Relaxed structures from a DFT study of interstitial Al in BN (P63/mmc)

They can include metastable forms and reference structures, such as a clean host or a free molecule. Learned potentials proposed many of the starting structures, and made any amorphous part.

A periodic cell (AlB48N48, charge +3), relaxed in r2SCAN+rVV10 with forces of up to 0.14 eV/Å left:
97
Lattice="3.7508 -6.4965 6.5286 -7.5016 0 6.5286 -5.001 -8.662 0" pbc="T T T"
Al -4.999 -8.666 0.014
N -6.231 -7.956 1.53
N -3.772 -7.955 1.537
N 0.002 -1.423 1.534
B -2.47 -7.208 1.588
N -2.504 -5.781 1.625
B -1.246 -5.061 1.618
N -1.247 -3.611 1.627
B 0.003 -2.923 1.588
B -3.74 -5.043 1.7
N -3.749 -3.611 1.704
B -2.502 -2.904 1.705
B -3.699 -9.414 1.77
B -5.002 -7.164 1.77
N -5.001 -5.765 1.758
N -2.51 -1.452 1.767
B -1.296 -0.753 1.771
B -8.734 -7.941 4.847
N -7.499 -7.216 4.844
B -7.5 -5.774 4.844
N 1.238 -5.046 4.793
B -3.761 -12.254 4.859
N -2.501 -11.552 4.926
N -5.003 -11.545 4.865
B -7.498 -10.109 4.903
B -5.002 -10.102 4.881
B -2.502 -10.099 4.919
N -8.756 -9.381 4.919
N -6.252 -9.381 4.855
N -3.75 -9.383 4.867
N -1.251 -9.383 4.943
B -6.248 -7.938 4.874
B -3.749 -7.938 4.896
B -1.259 -7.941 4.929
N -4.999 -7.218 4.859
N -2.501 -7.217 4.903
N 0.002 -7.217 4.933
B -4.998 -5.774 4.89
B -2.505 -5.774 4.906
B -0.023 -5.775 4.865
N -6.251 -5.053 4.862
N -3.752 -5.05 4.909
N -1.254 -5.051 4.886
B -6.241 -3.623 4.858
B -3.745 -3.612 4.922
B -1.254 -3.608 4.887
N -5.004 -2.884 4.932
N -2.501 -2.884 4.912
B -4.973 -1.46 4.968
B -3.78 -13.7 8.11
N -3.747 -12.276 8.141
B -5.007 -11.548 8.146
N -8.754 -7.945 8.145
B -7.495 -7.218 8.143
N -7.503 -5.776 8.131
N -6.25 -12.276 8.154
B -7.498 -11.554 8.18
B -2.512 -11.535 8.215
N -7.499 -10.111 8.184
N -5.001 -10.11 8.158
N -2.502 -10.105 8.209
B -8.73 -9.386 8.211
B -6.248 -9.387 8.162
B -3.756 -9.386 8.18
B -1.252 -9.385 8.229
N -6.255 -7.944 8.164
N -3.753 -7.942 8.206
N -1.254 -7.942 8.227
B -5.005 -7.225 8.17
B -2.505 -7.22 8.194
B -0.018 -7.219 8.228
N -4.999 -5.78 8.196
N -2.502 -5.778 8.207
N 0.004 -5.78 8.154
B -6.248 -5.066 8.151
B -3.751 -5.055 8.182
B -1.255 -5.052 8.164
N -6.253 -3.613 8.15
N -3.751 -3.612 8.202
B -4.995 -2.908 8.215
N -9.99 -10.116 8.287
B -7.456 -14.409 11.314
N -6.244 -13.709 11.314
N -3.752 -9.394 11.318
B -3.753 -7.994 11.313
B -5.052 -5.746 11.315
B -6.249 -12.257 11.376
N -5.004 -11.548 11.373
B -5.013 -10.116 11.377
B -8.755 -12.238 11.494
N -7.504 -11.552 11.455
B -7.511 -10.101 11.461
N -6.251 -9.381 11.456
B -6.283 -7.955 11.494
N -8.754 -13.738 11.553
N -4.982 -7.205 11.55
N -2.522 -7.206 11.554

A periodic cell (AlB48N48, charge +1), relaxed in r2SCAN+rVV10 with forces of up to 0.10 eV/Å left:
97
Lattice="3.7508 -6.4965 6.5286 -7.5016 0 6.5286 -5.001 -8.662 0" pbc="T T T"
B -1.25 -5.052 1.709
N -3.747 -3.61 1.7
N -2.502 -5.776 1.786
B -3.749 -5.051 1.799
N -1.248 -3.607 1.779
B -2.5 -2.89 1.788
B -2.491 -7.213 1.883
N -5.001 -5.773 1.898
B 0.001 -2.896 1.871
N -2.501 -1.443 1.879
B -3.727 -9.396 2.105
N -6.26 -7.936 2.112
N -3.743 -7.936 2.111
B -5.001 -7.194 2.117
N 0.001 -1.452 2.114
B -1.271 -0.735 2.114
N 1.25 -5.05 4.661
B -4.994 -1.447 4.675
B -3.752 -12.27 4.826
N -2.497 -11.554 4.83
N -8.761 -9.382 4.839
B -8.755 -7.939 4.824
N 0.005 -7.218 4.782
B -0.002 -5.774 4.788
B -6.252 -3.61 4.773
N -5.004 -2.882 4.794
B -2.497 -10.108 4.947
N -1.246 -9.385 4.911
B -1.246 -7.94 4.913
B -7.506 -5.771 4.905
N -1.245 -5.054 4.921
N -6.255 -5.046 4.916
B -3.753 -3.607 4.918
N -4.997 -11.553 4.974
B -7.509 -10.105 4.965
B -5.003 -10.109 5.035
N -6.258 -9.384 5.042
N -3.747 -9.388 5.035
B -6.258 -7.937 5.033
B -3.747 -7.94 5.042
N -7.512 -7.216 4.962
N -5.002 -7.217 5.043
N -2.495 -7.218 4.994
B -5.003 -5.771 4.987
B -2.499 -5.773 4.971
N -3.752 -5.05 4.969
B -1.251 -3.611 4.96
N -2.503 -2.886 4.962
Al 3.723 -6.51 6.524
N -3.748 -7.94 8.009
B -5.003 -7.217 8.01
B -2.494 -7.217 8.022
N -5.006 -5.769 8.02
N -2.497 -5.771 8.015
B -3.752 -5.046 8.021
N -6.25 -12.271 8.096
B -4.998 -11.551 8.139
B -7.502 -11.546 8.095
N -7.506 -10.103 8.129
N -5.001 -10.109 8.084
N -2.497 -10.11 8.136
B -6.252 -9.383 8.078
B -3.749 -9.386 8.065
B -1.246 -9.385 8.149
N -6.256 -7.938 8.055
N -1.241 -7.94 8.094
B -7.505 -7.216 8.133
N -7.506 -5.772 8.14
B -1.244 -5.052 8.095
B -6.256 -5.046 8.108
N -3.756 -3.602 8.083
B 0.002 -7.218 8.239
N 0.008 -5.774 8.223
N -6.256 -3.602 8.227
B -5.001 -2.885 8.229
N -3.747 -12.275 8.263
B -2.5 -11.547 8.28
B -8.75 -9.382 8.257
N -8.757 -7.939 8.258
B -3.759 -13.71 8.386
N -10.002 -10.105 8.384
B -3.751 -7.962 10.927
N -5.009 -7.219 10.926
N -2.492 -7.219 10.949
B -5.025 -5.759 10.943
B -7.481 -14.422 10.954
N -8.753 -13.704 10.95
N -3.75 -9.383 11.149
N -6.252 -13.713 11.188
B -8.754 -12.26 11.192
B -6.262 -7.943 11.157
B -6.253 -12.266 11.274
N -7.505 -11.549 11.282
B -7.502 -10.103 11.343
B -5.004 -10.105 11.25
N -6.251 -9.379 11.259
N -5.005 -11.545 11.354

A periodic cell (AlB48N48, charge -1), relaxed in r2SCAN+rVV10 with forces of up to 0.19 eV/Å left:
97
Lattice="3.7508 -6.4965 6.5286 -7.5016 0 6.5286 -5.001 -8.662 0" pbc="T T T"
N -3.754 -3.627 1.719
B -1.245 -5.056 1.767
N -1.251 -3.605 1.764
B -2.513 -2.901 1.792
B -0.001 -2.874 1.782
N -4.983 -5.797 1.888
N -2.492 -5.783 1.925
B -3.748 -5.065 1.852
N -2.537 -1.467 1.89
B -3.754 -9.281 1.964
N -0.019 -1.42 1.968
B -1.301 -0.75 2.04
N -6.246 -7.956 2.089
B -4.917 -7.26 2.075
B -2.469 -7.212 2.15
N -3.686 -7.926 2.723
B -3.735 -7.94 4.479
N -1.251 -9.385 4.824
B -8.753 -7.932 4.833
N 0.018 -7.223 4.831
N 1.256 -5.064 4.84
B -6.26 -3.605 4.806
N -5.01 -2.877 4.842
B -5.014 -1.435 4.772
B -3.745 -12.294 4.893
N -2.492 -11.565 4.863
B -7.505 -10.099 4.946
B -4.985 -10.105 4.94
B -2.508 -10.114 4.867
N -8.765 -9.378 4.872
N -6.254 -9.382 4.95
N -3.747 -9.401 4.861
B -6.241 -7.928 4.931
B -1.242 -7.931 4.873
N -7.509 -7.212 4.944
N -5.009 -7.208 4.853
N -2.477 -7.208 4.883
B -7.506 -5.769 4.89
B -5.005 -5.781 4.909
B -2.491 -5.781 4.941
B 0.016 -5.774 4.881
N -6.259 -5.043 4.916
N -3.751 -5.047 4.922
B -3.755 -3.606 4.923
N -4.996 -11.555 4.972
N -1.242 -5.05 4.971
B -1.245 -3.61 4.983
N -2.504 -2.883 4.968
Al -1.401 -14.917 6.726
B -3.745 -9.397 8.032
N -3.751 -7.951 7.988
N -6.261 -7.941 8.035
B -5.003 -7.218 8.013
B -2.505 -7.226 8.008
N -5.005 -5.768 8.009
N -2.499 -5.776 8.021
B -3.756 -5.044 8.031
N -6.249 -12.277 8.087
B -4.992 -11.562 8.113
B -7.503 -11.546 8.084
N -7.506 -10.102 8.123
N -4.999 -10.117 8.056
N -2.494 -10.132 8.11
B -6.251 -9.385 8.065
B -1.251 -9.401 8.142
N -1.255 -7.954 8.096
B -1.244 -5.061 8.093
B -6.248 -5.041 8.117
N -3.76 -3.592 8.065
N -3.741 -12.292 8.224
B -2.479 -11.578 8.242
B -7.504 -7.216 8.183
B -0.014 -7.234 8.239
N -7.499 -5.769 8.187
N 0.009 -5.788 8.214
N -6.258 -3.588 8.172
B -5.01 -2.851 8.165
B -3.744 -13.729 8.344
N -10.016 -10.068 8.29
B -8.754 -9.379 8.273
N -8.753 -7.933 8.376
N -5.029 -7.254 10.835
B -7.491 -14.414 11.038
N -8.737 -13.704 11.015
B -3.785 -7.954 10.987
B -6.248 -7.944 11.116
N -2.52 -7.213 11.106
N -6.24 -13.709 11.185
B -8.751 -12.279 11.209
N -7.501 -11.55 11.245
B -5.01 -10.106 11.232
N -6.258 -9.391 11.2
N -3.754 -9.388 11.171
B -6.253 -12.267 11.255
N -5.005 -11.545 11.333
B -7.509 -10.106 11.285
B -4.975 -5.847 11.401

A periodic cell (AlB48N48, charge -3), relaxed in r2SCAN+rVV10 with forces of up to 0.24 eV/Å left:
97
Lattice="3.7508 -6.4965 6.5286 -7.5016 0 6.5286 -5.001 -8.662 0" pbc="T T T"
Al -5.223 -8.516 0.288
B -1.251 -5.054 1.825
N -3.752 -3.607 1.755
N -2.501 -5.777 1.92
N -4.99 -5.745 1.927
B -3.758 -5.042 1.882
N -1.247 -3.61 1.919
B -2.508 -2.886 1.87
N -2.511 -1.467 1.896
B -3.855 -9.322 1.983
B -4.911 -7.229 1.972
B -1.188 -0.789 1.96
N -6.222 -7.955 2.069
B -2.499 -7.217 2.104
B 0.002 -2.892 2.109
N -5.007 -10.166 2.675
N -3.7 -7.903 2.678
B -4.991 -10.128 4.402
B -3.727 -7.942 4.414
N -4.999 -11.578 4.846
N -2.491 -11.563 4.812
B -2.525 -10.104 4.831
N -6.267 -9.379 4.807
N -3.737 -9.395 4.771
N -1.245 -9.382 4.844
B -8.759 -7.932 4.823
N -5.012 -7.212 4.816
B -6.26 -3.609 4.805
N -5.012 -2.878 4.843
B -5.022 -1.43 4.773
B -3.751 -12.297 4.861
B -7.497 -10.089 4.875
N -8.775 -9.375 4.871
B -6.245 -7.946 4.859
B -1.239 -7.93 4.884
N -7.515 -7.21 4.933
N -2.475 -7.207 4.862
N 0.023 -7.223 4.872
B -7.51 -5.772 4.887
B -5.006 -5.793 4.893
B -2.489 -5.783 4.943
B 0.029 -5.769 4.918
N 1.264 -5.066 4.886
N -6.261 -5.046 4.919
N -3.753 -5.049 4.923
B -3.752 -3.606 4.912
B -1.235 -3.61 4.94
N -2.506 -2.882 4.92
N -1.241 -5.056 4.996
N -5.002 -10.112 8.029
B -6.26 -9.387 8.03
B -3.747 -9.387 8.002
N -6.267 -7.94 8.025
N -3.751 -7.939 7.974
B -5.008 -7.214 8.007
B -2.495 -7.221 8
N -5.008 -5.765 8.027
N -2.492 -5.773 8.013
N -6.243 -12.274 8.06
B -4.981 -11.56 8.074
B -7.504 -11.547 8.064
N -7.519 -10.101 8.093
N -2.496 -10.108 8.101
B -1.246 -9.385 8.146
N -1.241 -7.942 8.087
B -1.228 -5.061 8.07
B -3.752 -5.043 8.058
N -3.762 -3.593 8.077
N -3.731 -12.287 8.195
B -2.476 -11.555 8.243
B -7.518 -7.219 8.172
B 0.024 -7.236 8.225
N -7.504 -5.772 8.225
N 0.025 -5.784 8.178
B -6.252 -5.041 8.188
B -5.014 -2.856 8.249
B -3.706 -13.74 8.304
N -10.041 -10.085 8.335
B -8.789 -9.389 8.252
N -8.771 -7.936 8.325
N -6.264 -3.596 8.332
N -8.739 -13.686 10.899
N -5.019 -7.244 10.916
B -7.511 -14.402 11.02
B -3.783 -7.949 11.016
B -8.755 -12.281 11.146
N -2.518 -7.208 11.092
N -6.247 -13.707 11.173
B -6.26 -12.266 11.24
N -7.5 -11.541 11.211
B -5.006 -10.102 11.237
N -6.253 -9.389 11.219
N -3.75 -9.392 11.159
B -6.236 -7.936 11.169
N -5.009 -11.544 11.333
B -7.509 -10.1 11.29
B -4.924 -5.816 11.518

A periodic cell (AlB48N48, charge -2, net moment 1 μB), relaxed in r2SCAN+rVV10 with forces of up to 0.16 eV/Å left:
97
Lattice="3.7508 -6.4965 6.5286 -7.5016 0 6.5286 -5.001 -8.662 0" pbc="T T T"
N -3.753 -3.611 1.74
B -3.781 -9.289 1.831
B -1.255 -5.065 1.78
N -1.258 -3.621 1.805
B -2.506 -2.897 1.803
N -2.505 -5.786 1.922
B -3.759 -5.045 1.914
B -0.004 -2.886 1.864
N -2.524 -1.46 1.866
B -4.921 -7.215 2.03
N -5 -5.733 2.028
N -6.25 -7.963 2.09
B -2.49 -7.223 2.118
N -0.024 -1.472 2.081
B -1.276 -0.755 2.052
N -3.698 -7.93 2.674
B -3.741 -7.948 4.419
B -5.016 -1.437 4.731
B -2.516 -10.116 4.847
N -8.766 -9.378 4.842
N -3.753 -9.404 4.838
N -1.255 -9.387 4.812
B -8.754 -7.932 4.806
N -5.012 -7.213 4.832
N -2.485 -7.209 4.844
B -6.262 -3.608 4.818
N -5.012 -2.88 4.835
B -3.748 -12.3 4.908
N -2.493 -11.567 4.861
B -7.507 -10.099 4.935
B -4.989 -10.109 4.92
N -6.258 -9.383 4.947
B -6.243 -7.93 4.913
B -1.249 -7.932 4.859
N -7.512 -7.212 4.943
N 0.01 -7.223 4.85
B -7.508 -5.77 4.905
B -5.008 -5.788 4.903
B -2.496 -5.784 4.929
B 0.018 -5.772 4.897
N 1.253 -5.065 4.875
N -6.262 -5.045 4.939
N -3.756 -5.049 4.928
B -3.758 -3.609 4.924
N -5 -11.559 4.989
N -1.247 -5.052 4.974
B -1.248 -3.611 4.99
N -2.508 -2.883 4.966
Al -1.265 -14.768 6.706
B -3.746 -9.389 8.041
N -6.263 -7.949 8.036
N -3.753 -7.946 7.982
B -5.008 -7.22 8.013
B -2.503 -7.225 7.994
N -5.006 -5.774 8.012
N -2.495 -5.778 8.003
B -3.755 -5.052 8.032
N -6.243 -12.281 8.079
B -7.501 -11.554 8.077
B -4.986 -11.564 8.118
N -7.505 -10.11 8.116
N -4.996 -10.117 8.065
N -2.498 -10.111 8.142
B -6.253 -9.393 8.063
N -1.249 -7.946 8.07
B -1.238 -5.064 8.076
B -6.253 -5.049 8.136
N -3.754 -3.604 8.065
B -1.249 -9.389 8.153
B -7.513 -7.226 8.172
B -0.002 -7.231 8.211
N -7.506 -5.782 8.193
N 0.014 -5.786 8.191
N -6.257 -3.607 8.212
B -5.008 -2.866 8.185
B -3.732 -13.734 8.345
N -3.737 -12.287 8.25
B -2.483 -11.551 8.318
N -10.01 -10.096 8.284
B -8.766 -9.395 8.255
N -8.764 -7.943 8.339
N -5.029 -7.259 10.903
B -7.49 -14.416 10.972
N -8.726 -13.697 10.965
B -3.782 -7.952 10.998
N -2.507 -7.22 11.023
N -6.236 -13.708 11.141
B -8.751 -12.28 11.182
B -6.253 -12.267 11.238
N -7.5 -11.548 11.225
N -6.259 -9.394 11.222
N -3.755 -9.389 11.191
B -6.249 -7.943 11.153
N -5.007 -11.546 11.35
B -7.513 -10.105 11.281
B -5.01 -10.105 11.255
B -4.951 -5.843 11.494

A periodic cell (AlB48N48, net moment 1 μB), relaxed in r2SCAN+rVV10 with forces of up to 0.16 eV/Å left:
97
Lattice="3.7508 -6.4965 6.5286 -7.5016 0 6.5286 -5.001 -8.662 0" pbc="T T T"
Al -0.04 -0.026 0.022
B -1.255 -5.052 1.722
N -3.751 -3.614 1.708
N -2.501 -5.779 1.83
B -3.749 -5.052 1.823
N -1.247 -3.605 1.77
B -2.504 -2.888 1.781
N -5.002 -5.768 1.927
B 0.005 -2.889 1.853
N -2.514 -1.452 1.864
B -2.499 -7.219 1.956
B -1.263 -0.728 1.959
B -3.725 -9.387 2.098
N -6.255 -7.925 2.123
B -4.994 -7.197 2.138
N 0.014 -1.452 2.103
N -3.727 -7.928 2.262
N 1.244 -5.047 4.645
B -5.001 -1.445 4.673
B -3.752 -12.272 4.825
N -2.498 -11.552 4.833
N -8.762 -9.381 4.841
B -8.758 -7.935 4.833
N 0.011 -7.216 4.76
B 0 -5.772 4.779
B -6.253 -3.61 4.769
N -5.004 -2.884 4.79
B -2.494 -10.107 4.949
N -1.244 -9.382 4.909
B -1.237 -7.935 4.914
B -7.509 -5.771 4.906
N -1.245 -5.053 4.925
N -6.257 -5.048 4.92
B -3.754 -3.608 4.917
N -4.997 -11.552 4.971
B -7.509 -10.103 4.953
B -5.001 -10.106 5.024
N -6.257 -9.384 5.033
N -3.745 -9.387 5.042
B -6.256 -7.938 5.023
B -3.745 -7.938 5.042
N -7.509 -7.215 4.962
N -2.488 -7.218 5.02
B -5.003 -5.77 4.993
B -2.495 -5.775 4.983
N -3.749 -5.051 4.978
B -1.249 -3.609 4.957
N -2.503 -2.886 4.956
N -5.002 -7.215 5.05
N -6.263 -7.939 8.034
N -3.753 -7.94 8.001
B -5.009 -7.217 8.008
B -2.497 -7.22 8.029
N -5.006 -5.768 8.009
N -2.497 -5.774 8.019
B -3.751 -5.048 8.026
N -6.248 -12.271 8.099
B -7.501 -11.548 8.096
B -4.998 -11.548 8.137
N -7.507 -10.103 8.127
N -5.001 -10.105 8.074
N -2.496 -10.112 8.131
B -6.256 -9.383 8.069
B -3.747 -9.386 8.059
B -1.246 -9.385 8.148
N -1.244 -7.941 8.094
B -7.513 -7.219 8.138
N -7.509 -5.772 8.144
B -1.244 -5.054 8.102
B -6.258 -5.049 8.102
N -3.754 -3.602 8.08
B 0.004 -7.223 8.232
N 0.009 -5.775 8.22
N -6.254 -3.604 8.218
B -5.001 -2.883 8.226
N -3.75 -12.273 8.263
B -2.498 -11.549 8.282
B -8.751 -9.383 8.273
N -8.759 -7.939 8.292
B -3.75 -13.711 8.382
N -9.994 -10.109 8.405
N -5.021 -7.224 10.796
N -8.763 -13.701 10.947
B -3.757 -7.959 10.909
N -2.495 -7.232 10.929
B -5.025 -5.765 10.946
B -7.495 -14.431 11.082
N -3.748 -9.387 11.122
B -6.251 -7.938 11.1
N -6.247 -13.709 11.209
B -8.756 -12.265 11.2
B -5.001 -10.102 11.229
N -6.25 -9.378 11.223
B -6.251 -12.27 11.282
N -7.504 -11.549 11.286
N -5.004 -11.541 11.347
B -7.499 -10.102 11.332

A periodic cell (AlB48N48, charge +2, net moment 1 μB), relaxed in r2SCAN+rVV10 with forces of up to 0.14 eV/Å left:
97
Lattice="3.7508 -6.4965 6.5286 -7.5016 0 6.5286 -5.001 -8.662 0" pbc="T T T"
Al -5 -8.661 0.009
N -2.501 -5.779 1.723
B -1.247 -5.058 1.672
N -3.75 -3.613 1.701
N -1.25 -3.612 1.709
B -2.503 -2.898 1.746
B 0.001 -2.914 1.746
B -2.478 -7.211 1.769
N -5.001 -5.77 1.831
B -3.745 -5.049 1.755
N -2.508 -1.45 1.819
N -6.247 -7.945 1.859
N -3.754 -7.946 1.875
N 0 -1.443 1.86
B -3.716 -9.407 1.957
B -5 -7.184 1.965
B -1.283 -0.744 1.954
N 1.241 -5.046 4.734
B -3.757 -12.262 4.846
B -8.743 -7.941 4.835
B -0.013 -5.774 4.83
B -6.247 -3.617 4.825
B -4.983 -1.455 4.805
N -5.001 -11.548 4.925
N -2.5 -11.55 4.875
B -7.501 -10.109 4.936
B -2.5 -10.102 4.938
N -8.755 -9.383 4.871
N -1.249 -9.383 4.931
B -1.255 -7.94 4.925
N -7.503 -7.217 4.91
N 0 -7.217 4.85
B -7.503 -5.774 4.886
N -6.254 -5.051 4.905
N -1.251 -5.052 4.915
B -3.749 -3.611 4.929
B -1.252 -3.609 4.933
N -5.003 -2.885 4.864
N -2.501 -2.886 4.945
B -5.002 -10.105 4.967
N -6.253 -9.383 4.955
N -3.75 -9.383 4.962
B -6.252 -7.939 4.963
B -3.75 -7.938 4.982
N -5.002 -7.216 4.968
N -2.5 -7.217 4.961
B -5.001 -5.771 4.954
B -2.503 -5.773 4.953
N -3.752 -5.051 4.957
N -6.251 -12.274 8.129
B -7.501 -11.552 8.141
B -5.004 -11.55 8.145
N -5.001 -10.11 8.118
B -6.25 -9.387 8.121
B -3.752 -9.389 8.121
N -6.253 -7.943 8.113
N -3.751 -7.944 8.107
B -7.499 -7.221 8.149
B -5.003 -7.223 8.092
B -2.501 -7.222 8.111
N -7.504 -5.778 8.142
N -5.003 -5.778 8.111
N -2.5 -5.778 8.118
B -6.253 -5.059 8.135
B -3.751 -5.056 8.107
B -1.252 -5.052 8.138
N -3.752 -3.613 8.148
N -3.749 -12.275 8.212
N -7.501 -10.109 8.159
N -2.5 -10.11 8.17
B -8.74 -9.387 8.244
B -1.25 -9.387 8.189
N -8.753 -7.944 8.223
N -1.25 -7.943 8.165
B -0.009 -7.22 8.239
N 0.002 -5.778 8.203
N -6.253 -3.611 8.198
B -4.996 -2.899 8.228
B -3.77 -13.705 8.27
B -2.505 -11.544 8.25
N -9.994 -10.114 8.34
B -7.47 -14.417 11.12
B -3.753 -7.977 11.111
B -5.037 -5.754 11.117
N -8.753 -13.718 11.214
N -3.752 -9.391 11.244
N -4.999 -7.214 11.198
N -2.506 -7.215 11.218
N -6.245 -13.71 11.255
B -6.25 -12.262 11.328
B -8.754 -12.247 11.328
B -5.009 -10.111 11.32
B -6.274 -7.95 11.305
N -7.503 -11.549 11.365
N -5.003 -11.547 11.374
B -7.507 -10.102 11.402
N -6.252 -9.382 11.351

A periodic cell (AlB48N48, charge +3), relaxed in r2SCAN+rVV10 with forces of up to 0.29 eV/Å left:
97
Lattice="3.7508 -6.4965 6.5286 -7.5016 0 6.5286 -5.001 -8.662 0" pbc="T T T"
B -3.745 -9.404 1.649
N -6.246 -7.961 1.607
N -3.745 -7.963 1.628
B -4.998 -7.251 1.615
B -2.499 -7.252 1.65
N -4.997 -5.795 1.598
N -2.494 -5.801 1.601
B -3.745 -5.128 1.589
B -1.235 -5.081 1.616
N -1.242 -3.632 1.601
B -2.446 -2.881 1.597
B 0.019 -2.902 1.625
N -2.496 -1.463 1.589
N 0.01 -1.463 1.614
B -1.232 -0.736 1.608
B -2.55 -10.082 4.735
N -1.238 -9.364 4.676
B -1.272 -7.87 4.727
N -2.516 -11.517 4.769
N -3.763 -9.35 4.838
N -2.511 -7.184 4.825
N -0.013 -7.178 4.751
B -0.016 -5.724 4.84
B -3.778 -12.241 4.852
N -5.014 -11.516 4.903
B -7.512 -10.072 4.937
B -5.021 -10.075 4.896
N -8.764 -9.353 4.937
N -6.262 -9.35 4.938
B -8.756 -7.915 4.905
B -6.262 -7.908 4.921
B -3.767 -7.903 4.857
N -7.513 -7.186 4.91
N -5.01 -7.188 4.904
B -7.497 -5.751 4.865
B -5.009 -5.745 4.906
B -2.512 -5.732 4.877
N -6.259 -5.021 4.89
N -3.761 -5.02 4.905
N -1.262 -5.016 4.89
N 1.237 -5.017 4.855
B -6.256 -3.581 4.884
B -3.762 -3.576 4.931
B -1.265 -3.572 4.92
N -5.013 -2.855 4.909
N -2.513 -2.853 4.938
B -5.011 -1.412 4.915
Al -0.012 -10.067 5.983
N 0.003 -10.126 7.864
B -3.745 -13.737 8.149
N -2.503 -10.125 8.138
B -1.296 -9.376 8.128
N -3.75 -7.961 8.149
N -1.248 -7.958 8.116
B -2.508 -7.229 8.137
B 0.005 -7.224 8.13
N -4.996 -5.795 8.14
N 0.003 -5.792 8.138
N -3.749 -12.29 8.17
B -4.993 -11.573 8.248
B -2.506 -11.576 8.153
B -3.758 -9.394 8.178
B -7.496 -7.233 8.232
B -4.995 -7.233 8.163
N -7.495 -5.798 8.159
N -2.498 -5.792 8.157
B -6.241 -5.073 8.152
B -3.747 -5.077 8.175
B -1.249 -5.077 8.18
N -6.243 -3.629 8.171
B -5 -2.913 8.241
N -6.251 -12.287 8.291
N -9.988 -10.127 8.275
N -5.007 -10.124 8.279
N -8.743 -7.968 8.274
N -6.25 -7.967 8.265
N -3.742 -3.624 8.285
B -7.497 -11.613 8.423
B -8.784 -9.385 8.404
B -6.216 -9.381 8.403
N -7.5 -10.121 8.844
B -7.504 -10.085 10.461
N -7.514 -11.492 11.228
N -6.285 -9.363 11.201
B -8.793 -12.264 11.271
B -6.237 -12.266 11.28
N -5.008 -11.522 11.305
B -4.977 -10.088 11.266
B -6.257 -7.867 11.25
N -5.012 -7.186 11.343
B -7.512 -14.409 11.385
N -8.765 -13.683 11.357
N -6.261 -13.683 11.383
N -3.764 -9.352 11.358
B -3.756 -7.906 11.373
N -2.513 -7.184 11.415
B -5.021 -5.738 11.367

A periodic cell (AlB48N48, charge +2, net moment 1 μB), relaxed in r2SCAN+rVV10 with forces of up to 0.21 eV/Å left:
97
Lattice="3.7508 -6.4965 6.5286 -7.5016 0 6.5286 -5.001 -8.662 0" pbc="T T T"
B -3.749 -9.382 1.616
N -6.242 -7.942 1.629
N -3.743 -7.941 1.631
N 0.007 -1.444 1.63
B -4.995 -7.222 1.66
B -2.501 -7.219 1.666
N -4.992 -5.774 1.745
N -2.495 -5.775 1.747
B -1.239 -5.056 1.725
B 0.011 -2.885 1.66
B -1.241 -0.721 1.664
N -1.241 -3.611 1.757
N -2.493 -1.446 1.758
B -3.744 -5.07 1.866
B -2.473 -2.878 1.877
N -3.742 -3.607 1.974
N -1.252 -9.404 4.517
N -2.529 -11.558 4.688
B -2.547 -10.119 4.655
B -1.28 -7.926 4.67
N -0.026 -7.222 4.705
B -3.784 -12.281 4.831
N -3.767 -9.393 4.829
N -2.518 -7.231 4.839
B -0.027 -5.773 4.84
N 1.226 -5.06 4.837
N -5.022 -11.555 4.926
B -5.025 -10.114 4.92
B -8.771 -7.947 4.902
B -6.272 -7.947 4.948
B -3.776 -7.947 4.87
N -7.524 -7.223 4.916
N -5.02 -7.226 4.939
B -7.515 -5.786 4.853
B -2.522 -5.781 4.931
N -6.275 -5.059 4.921
N -1.273 -5.06 4.932
B -6.274 -3.617 4.916
B -7.524 -10.111 4.993
N -8.776 -9.387 4.978
N -6.271 -9.39 4.981
B -5.023 -5.782 4.956
N -3.771 -5.062 4.983
B -3.775 -3.616 5.004
B -1.274 -3.615 4.972
N -5.028 -2.893 4.982
N -2.523 -2.893 5.02
B -5.025 -1.449 4.955
Al -0.012 -10.141 5.975
B -4.988 -7.219 8.125
N -4.994 -5.779 8.097
N -2.492 -5.778 8.124
B -6.242 -5.055 8.129
B -3.742 -5.062 8.113
B -1.242 -5.062 8.144
N -6.244 -3.611 8.138
B -3.74 -13.718 8.16
N -6.247 -12.269 8.198
N -3.742 -12.271 8.172
B -4.987 -11.555 8.194
B -2.494 -11.552 8.248
N -9.99 -10.107 8.186
N -4.998 -10.107 8.217
B -3.741 -9.378 8.19
N -8.745 -7.946 8.207
N -6.247 -7.947 8.192
N -3.741 -7.942 8.15
B -7.496 -7.214 8.185
B -2.49 -7.219 8.172
B 0.01 -7.213 8.248
N -7.495 -5.778 8.165
N 0.009 -5.775 8.158
N -3.741 -3.608 8.179
B -5 -2.893 8.162
B -7.495 -11.589 8.306
N -2.493 -10.105 8.267
B -8.778 -9.368 8.302
B -6.214 -9.367 8.315
N -1.241 -7.943 8.273
B -1.258 -9.374 8.393
N -7.5 -10.107 8.691
B -7.524 -10.111 10.38
N -7.524 -11.54 11.031
N -6.293 -9.401 11.053
B -8.797 -12.295 11.156
B -6.254 -12.299 11.164
N -5.021 -11.558 11.226
B -4.998 -10.12 11.183
B -6.272 -7.922 11.18
B -7.527 -14.446 11.345
N -8.776 -13.719 11.289
N -6.276 -13.718 11.328
N -3.78 -9.39 11.347
N -5.029 -7.227 11.308
B -5.031 -5.779 11.331
B -3.773 -7.944 11.359
N -2.527 -7.223 11.419
